Relaxed structures: InGaMgO4

In InGaMgO4, every O atom was replaced by S or Se. Each began in the structure of InGaMgO4, and the atoms and the lattice relaxed within its symmetry.

InGaMgO4 (R3m), relaxed in revTPSS (VASP):
{"group": "R3m", "cell": {"a": 3.364, "c": 25.384}, "sites": [["Ga", "3a", 0, 0, 0.5695], ["In", "3a", 0, 0, 0.7835], ["Mg", "3a", 0, 0, 0.9969], ["O", "3a", 0, 0, 0.0757], ["O", "3a", 0, 0, 0.4933], ["O", "3a", 0, 0, 0.6468], ["O", "3a", 0, 0, 0.9058]]}

InGaMgO4 (R3m), relaxed in SCAN+rVV10 (VASP):
{"group": "R3m", "cell": {"a": 3.33, "c": 25.217}, "sites": [["Ga", "3a", 0, 0, 0.5691], ["In", "3a", 0, 0, 0.7835], ["Mg", "3a", 0, 0, 0.9974], ["O", "3a", 0, 0, 0.076], ["O", "3a", 0, 0, 0.493], ["O", "3a", 0, 0, 0.6468], ["O", "3a", 0, 0, 0.9056]]}

InGaMgO4 (R3m), relaxed in HISS (our DFT code):
{"group": "R3m", "cell": {"a": 3.311, "c": 25.193}, "sites": [["Ga", "3a", 0, 0, 0.4309], ["In", "3a", 0, 0, 0.2162], ["Mg", "3a", 0, 0, 0.0022], ["O", "3a", 0, 0, 0.095], ["O", "3a", 0, 0, 0.3539], ["O", "3a", 0, 0, 0.507], ["O", "3a", 0, 0, 0.9234]]}

InGaMgO4 (R3m), relaxed in HSE06 (our DFT code):
{"group": "R3m", "cell": {"a": 3.333, "c": 25.288}, "sites": [["Ga", "3a", 0, 0, 0.5693], ["In", "3a", 0, 0, 0.7836], ["Mg", "3a", 0, 0, 0.9974], ["O", "3a", 0, 0, 0.0763], ["O", "3a", 0, 0, 0.4931], ["O", "3a", 0, 0, 0.6464], ["O", "3a", 0, 0, 0.9053]]}

InGaMgO4 (R3m), relaxed in PBEsol+D3 (SIESTA):
{"group": "R3m", "cell": {"a": 3.358, "c": 25.275}, "sites": [["Ga", "3a", 0, 0, 0.4307], ["In", "3a", 0, 0, 0.2164], ["Mg", "3a", 0, 0, 0.0032], ["O", "3a", 0, 0, 0.0941], ["O", "3a", 0, 0, 0.3532], ["O", "3a", 0, 0, 0.507], ["O", "3a", 0, 0, 0.924]]}

InGaMgS4 (R3m), relaxed in PBEsol (our DFT code):
{"group": "R3m", "cell": {"a": 4.011, "c": 32.232}, "sites": [["Ga", "3a", 0, 0, 0.5661], ["In", "3a", 0, 0, 0.783], ["Mg", "3a", 0, 0, 0.9985], ["S", "3a", 0, 0, 0.0765], ["S", "3a", 0, 0, 0.492], ["S", "3a", 0, 0, 0.6459], ["S", "3a", 0, 0, 0.9093]]}

InGaMgS4 (R3m), relaxed in SCAN+rVV10 (VASP):
{"group": "R3m", "cell": {"a": 3.996, "c": 32.385}, "sites": [["Ga", "3a", 0, 0, 0.5661], ["In", "3a", 0, 0, 0.783], ["Mg", "3a", 0, 0, 0.9992], ["S", "3a", 0, 0, 0.0763], ["S", "3a", 0, 0, 0.4921], ["S", "3a", 0, 0, 0.6464], ["S", "3a", 0, 0, 0.9083]]}

InGaMgS4 (R3m), relaxed in HSE06 (our DFT code):
{"group": "R3m", "cell": {"a": 4.016, "c": 32.393}, "sites": [["Ga", "3a", 0, 0, 0.5667], ["In", "3a", 0, 0, 0.7833], ["Mg", "3a", 0, 0, 0.9991], ["S", "3a", 0, 0, 0.0768], ["S", "3a", 0, 0, 0.4921], ["S", "3a", 0, 0, 0.6459], ["S", "3a", 0, 0, 0.9076]]}

InGaMgSe4 (R3m), relaxed in PBEsol (our DFT code):
{"group": "R3m", "cell": {"a": 4.031, "c": 37.693}, "sites": [["Ga", "3a", 0, 0, 0.4465], ["In", "3a", 0, 0, 0.2183], ["Mg", "3a", 0, 0, 0.9936], ["Se", "3a", 0, 0, 0.0883], ["Se", "3a", 0, 0, 0.3497], ["Se", "3a", 0, 0, 0.5107], ["Se", "3a", 0, 0, 0.9215]]}

InGaMgSe4 (R3m), relaxed in revTPSS (VASP):
{"group": "R3m", "cell": {"a": 4.052, "c": 38.047}, "sites": [["Ga", "3a", 0, 0, 0.553], ["In", "3a", 0, 0, 0.7816], ["Mg", "3a", 0, 0, 0.0063], ["Se", "3a", 0, 0, 0.0786], ["Se", "3a", 0, 0, 0.4895], ["Se", "3a", 0, 0, 0.6513], ["Se", "3a", 0, 0, 0.911]]}

InGaMgSe4 (R3m), relaxed in SCAN+rVV10 (VASP):
{"group": "R3m", "cell": {"a": 4.03, "c": 37.95}, "sites": [["Ga", "3a", 0, 0, 0.4472], ["In", "3a", 0, 0, 0.2188], ["Mg", "3a", 0, 0, 0.9933], ["Se", "3a", 0, 0, 0.0893], ["Se", "3a", 0, 0, 0.3477], ["Se", "3a", 0, 0, 0.5107], ["Se", "3a", 0, 0, 0.9216]]}

InGaMgSe4 (R3m), relaxed in HISS (our DFT code):
{"group": "R3m", "cell": {"a": 4.018, "c": 38.275}, "sites": [["Ga", "3a", 0, 0, 0.4483], ["In", "3a", 0, 0, 0.2184], ["Mg", "3a", 0, 0, 0.9931], ["Se", "3a", 0, 0, 0.0911], ["Se", "3a", 0, 0, 0.3471], ["Se", "3a", 0, 0, 0.5106], ["Se", "3a", 0, 0, 0.92]]}

InGaMgSe4 (R3m), relaxed in HSE06 (our DFT code):
{"group": "R3m", "cell": {"a": 4.043, "c": 38.509}, "sites": [["Ga", "3a", 0, 0, 0.5515], ["In", "3a", 0, 0, 0.7815], ["Mg", "3a", 0, 0, 0.0071], ["Se", "3a", 0, 0, 0.0798], ["Se", "3a", 0, 0, 0.4891], ["Se", "3a", 0, 0, 0.6532], ["Se", "3a", 0, 0, 0.9092]]}

InGaMgSe4 (R3m), relaxed in PBEsol+D3 (SIESTA):
{"group": "R3m", "cell": {"a": 4.033, "c": 37.579}, "sites": [["Ga", "3a", 0, 0, 0.5539], ["In", "3a", 0, 0, 0.7814], ["Mg", "3a", 0, 0, 0.0065], ["Se", "3a", 0, 0, 0.0778], ["Se", "3a", 0, 0, 0.4893], ["Se", "3a", 0, 0, 0.65], ["Se", "3a", 0, 0, 0.9125]]}
